Relaxed structures: Bi2Sb2S3Te3

In a sheet of Bi2Sb2S3Te3, one Bi atom in 4 was replaced by Zr, Cd or Pb. All runs used one cell of 20 atoms, in which the atoms and the in-plane lattice relaxed.

A sheet of Bi2Sb2S3Te3, relaxed in r2SCAN:
20
Lattice="-4.1553 7.1124 0 -4.1553 -7.1124 0 0 0 20.8733" pbc="T T F"
Te -6.233 1.338 6.568
Te -2.078 1.338 6.568
S -4.155 -2.299 7.2
S -4.155 4.813 7.2
Sb -4.155 -4.59 8.322
Sb -4.155 2.523 8.322
Bi -6.233 -1.045 8.603
Bi -2.078 -1.045 8.603
Te -2.078 -3.556 10.437
S -4.155 0 10.437
S 0 0 10.437
Te -2.078 3.556 10.437
Bi -6.233 1.045 12.27
Bi -2.078 1.045 12.27
Sb -4.155 -2.523 12.551
Sb -4.155 4.59 12.551
S -4.155 -4.813 13.673
S -4.155 2.299 13.673
Te -6.233 -1.338 14.305
Te -2.078 -1.338 14.305

A sheet of Bi2Sb2S3Te3, relaxed in PBEsol:
20
Lattice="-4.1066 7.0282 0 -4.1066 -7.0282 0 0 0 20.8733" pbc="T T F"
Te -6.16 1.309 6.595
Te -2.053 1.309 6.595
S -4.107 -2.297 7.216
S -4.107 4.731 7.216
Sb -4.107 -4.584 8.385
Sb -4.107 2.444 8.385
Bi -6.16 -1.043 8.602
Bi -2.053 -1.043 8.602
Te -2.053 -3.514 10.437
S -4.107 0 10.437
S 0 0 10.437
Te -2.053 3.514 10.437
Bi -6.16 1.043 12.272
Bi -2.053 1.043 12.272
Sb -4.107 -2.444 12.488
Sb -4.107 4.584 12.488
S -4.107 -4.731 13.657
S -4.107 2.297 13.657
Te -6.16 -1.309 14.278
Te -2.053 -1.309 14.278

A sheet of Bi2Sb2S3Te3, relaxed in HSE12:
20
Lattice="-4.1326 7.0758 0 -4.1326 -7.0758 0 0 0 20.8733" pbc="T T F"
Te -6.199 1.337 6.588
Te -2.066 1.337 6.588
S -4.133 -2.296 7.229
S -4.133 4.78 7.229
Sb -4.133 -4.572 8.321
Sb -4.133 2.503 8.321
Bi -6.199 -1.048 8.62
Bi -2.066 -1.048 8.62
Te -2.066 -3.538 10.437
S -4.133 0 10.437
S 0 0 10.437
Te -2.066 3.538 10.437
Bi -6.199 1.048 12.254
Bi -2.066 1.048 12.254
Sb -4.133 -2.503 12.552
Sb -4.133 4.572 12.552
S -4.133 -4.78 13.644
S -4.133 2.296 13.644
Te -6.199 -1.337 14.286
Te -2.066 -1.337 14.286

Zr substituting for Bi in a sheet of Bi2Sb2S3Te3, 1 in 4, spin-polarized, relaxed in r2SCAN:
20
Lattice="-4.1343 7.0465 0 -4.1343 -7.0465 0 0 0 20.8733" pbc="T T F"
Te -6.201 1.366 6.557
Te -2.067 1.172 6.708
S -4.001 -2.205 7.268
S -4.267 4.842 7.268
Sb -4.159 -4.581 8.379
Bi -6.201 -1.029 8.414
Sb -4.11 2.465 8.379
Zr -2.067 -1.083 8.661
S -3.884 0.068 10.062
S -0.25 0.068 10.062
Te -6.201 -3.447 10.475
Te -2.067 -3.429 10.457
Bi -2.067 1.019 12.105
Bi -6.201 0.865 12.455
Sb -4.106 -2.468 12.68
Sb -4.163 4.579 12.68
S -4.098 -4.843 13.618
S -4.171 2.203 13.618
Te -2.067 -1.323 14.403
Te -6.201 -1.285 14.485

Zr substituting for Bi in a sheet of Bi2Sb2S3Te3, 1 in 4, spin-polarized, relaxed in PBEsol:
20
Lattice="-4.0696 6.961 0 -4.0696 -6.961 0 0 0 20.8733" pbc="T T F"
Te -6.104 1.338 6.574
Te -2.035 1.121 6.736
S -3.914 -2.183 7.307
S -4.225 4.778 7.307
Sb -4.085 -4.566 8.411
Sb -4.054 2.395 8.411
Bi -6.104 -1.021 8.474
Zr -2.035 -1.084 8.669
S -3.864 0.059 10.108
S -0.206 0.059 10.108
Te -2.035 -3.401 10.445
Te -6.104 -3.42 10.483
Bi -2.035 0.976 12.19
Bi -6.104 0.907 12.326
Sb -4.051 -2.395 12.599
Sb -4.089 4.566 12.599
S -4.024 -4.767 13.6
S -4.116 2.194 13.6
Te -2.035 -1.271 14.384
Te -6.104 -1.245 14.399

Cd substituting for Bi in a sheet of Bi2Sb2S3Te3, 1 in 4, spin-polarized, relaxed in r2SCAN:
20
Lattice="-4.148 7.0885 0 -4.148 -7.0885 0 0 0 20.8733" pbc="T T F"
Te -6.222 1.324 6.594
Te -2.074 1.225 6.775
S -4.261 -2.42 7.169
S -4.035 4.668 7.169
Cd -2.074 -1.347 7.993
Sb -4.123 -4.62 8.393
Sb -4.173 2.469 8.393
Bi -6.222 -1.062 8.638
Te -2.074 -3.223 10.442
Te -6.222 -3.534 10.499
S -8.154 0.053 10.498
S -4.29 0.053 10.498
Bi -6.222 1.08 12.066
Bi -2.074 1.08 12.331
Sb -4.184 -2.507 12.607
Sb -4.112 4.581 12.607
S -4.258 -4.731 13.715
S -4.038 2.358 13.715
Te -6.222 -1.169 14.273
Te -2.074 -1.367 14.358

Cd substituting for Bi in a sheet of Bi2Sb2S3Te3, 1 in 4, spin-polarized, relaxed in PBEsol:
20
Lattice="-4.0835 6.984 0 -4.0835 -6.984 0 0 0 20.8733" pbc="T T F"
Te -6.125 1.326 6.654
Te -2.042 1.167 6.809
S -4.23 -2.459 7.181
S -3.937 4.525 7.181
Cd -2.042 -1.396 7.917
Sb -4.078 -4.636 8.519
Sb -4.089 2.348 8.519
Bi -6.125 -1.088 8.602
Te -2.042 -3.153 10.373
Te -6.125 -3.467 10.497
S -8.081 0.044 10.51
S -4.169 0.044 10.51
Bi -6.125 1.134 12.089
Bi -2.042 1.057 12.304
Sb -4.099 -2.388 12.552
Sb -4.068 4.596 12.552
S -4.149 -4.624 13.69
S -4.018 2.36 13.69
Te -6.125 -1.093 14.24
Te -2.042 -1.282 14.345

Pb substituting for Bi in a sheet of Bi2Sb2S3Te3, 1 in 4, spin-polarized, relaxed in r2SCAN:
20
Lattice="-4.1309 7.1696 0 -4.1309 -7.1696 0 0 0 20.8733" pbc="T T F"
Te -2.065 1.476 6.399
Te -6.196 1.354 6.506
S -4.184 -2.302 7.163
S -4.078 4.867 7.163
Sb -4.151 -4.57 8.125
Sb -4.111 2.6 8.125
Pb -2.065 -1.003 8.576
Bi -6.196 -1.066 8.74
Te -2.065 -3.579 10.478
Te -2.065 3.546 10.467
S -8.137 -0.092 10.617
S -4.256 -0.092 10.617
Bi -6.196 1.006 12.252
Bi -2.065 1.063 12.427
Sb -4.152 -2.579 12.513
Sb -4.11 4.59 12.513
S -4.21 -4.815 13.727
S -4.052 2.355 13.727
Te -6.196 -1.361 14.289
Te -2.065 -1.399 14.308

Pb substituting for Bi in a sheet of Bi2Sb2S3Te3, 1 in 4, spin-polarized, relaxed in PBEsol (doubtful):
20
Lattice="-4.0678 7.067 0 -4.0678 -7.067 0 0 0 20.8733" pbc="T T F"
Te -2.034 1.403 6.485
Te -6.102 1.293 6.561
S -4.125 -2.309 7.187
S -4.01 4.758 7.187
Sb -4.085 -4.552 8.262
Sb -4.05 2.515 8.262
Pb -2.034 -0.977 8.613
Bi -6.102 -1.061 8.67
Te -6.102 3.517 10.426
Te -2.034 3.487 10.438
S -8.065 -0.064 10.587
S -4.138 -0.064 10.587
Bi -6.102 1.047 12.277
Bi -2.034 1.042 12.347
Sb -4.078 -2.48 12.457
Sb -4.058 4.587 12.457
S -4.117 -4.72 13.695
S -4.018 2.347 13.695
Te -2.034 -1.365 14.277
Te -6.102 -1.338 14.264
